Relaxed structures: Ta2O5

Films of Ta2O5 with (010) faces were cut to different thicknesses. Each has the bulk's composition, and bare surfaces. The in-plane lattice was held at the bulk's, and all atoms relaxed.

The (010) surface of Ta2O5 (Cmmm), 6.6 Å film, relaxed in r2SCAN (VASP):
7
Lattice="3.8447 0 0 0 3.8647 0 0 0 17.8659" pbc="T T F"
O 0.961 0 6.668
O 2.884 1.932 6.702
Ta 2.884 0 7.052
O 2.884 0 8.933
Ta 2.884 0 10.814
O 0.961 0 11.198
O 2.884 1.932 11.164

The (010) surface of Ta2O5 (Cmmm), 13.1 Å film, relaxed in r2SCAN (VASP):
14
Lattice="3.8447 0 0 0 3.8647 0 0 0 24.4401" pbc="T T F"
O 0.961 0 6.714
O 2.884 1.932 6.703
Ta 2.884 0 7.072
O 2.884 0 8.955
Ta 2.884 0 10.857
O 2.884 1.932 10.895
O 0.961 0 11.384
O 2.884 0 13.056
O 0.961 1.932 13.545
Ta 0.961 0 13.583
O 0.961 0 15.485
Ta 0.961 0 17.368
O 2.884 0 17.726
O 0.961 1.932 17.737

The (010) surface of Ta2O5 (Cmmm), 19.7 Å film, relaxed in r2SCAN (VASP):
21
Lattice="3.8447 0 0 0 3.8647 0 0 0 31.0143" pbc="T T F"
O 0.961 0 6.737
O 2.884 1.932 6.727
Ta 2.884 0 7.096
O 2.884 0 8.977
Ta 2.884 0 10.879
O 2.884 1.932 10.92
O 0.961 0 11.401
O 2.884 0 13.085
Ta 0.961 0 13.603
O 0.961 1.932 13.558
O 0.961 0 15.507
Ta 0.961 0 17.411
O 0.961 1.932 17.456
O 2.884 0 17.93
O 0.961 0 19.614
Ta 2.884 0 20.135
O 2.884 1.932 20.094
O 2.884 0 22.037
Ta 2.884 0 23.919
O 0.961 0 24.277
O 2.884 1.932 24.287
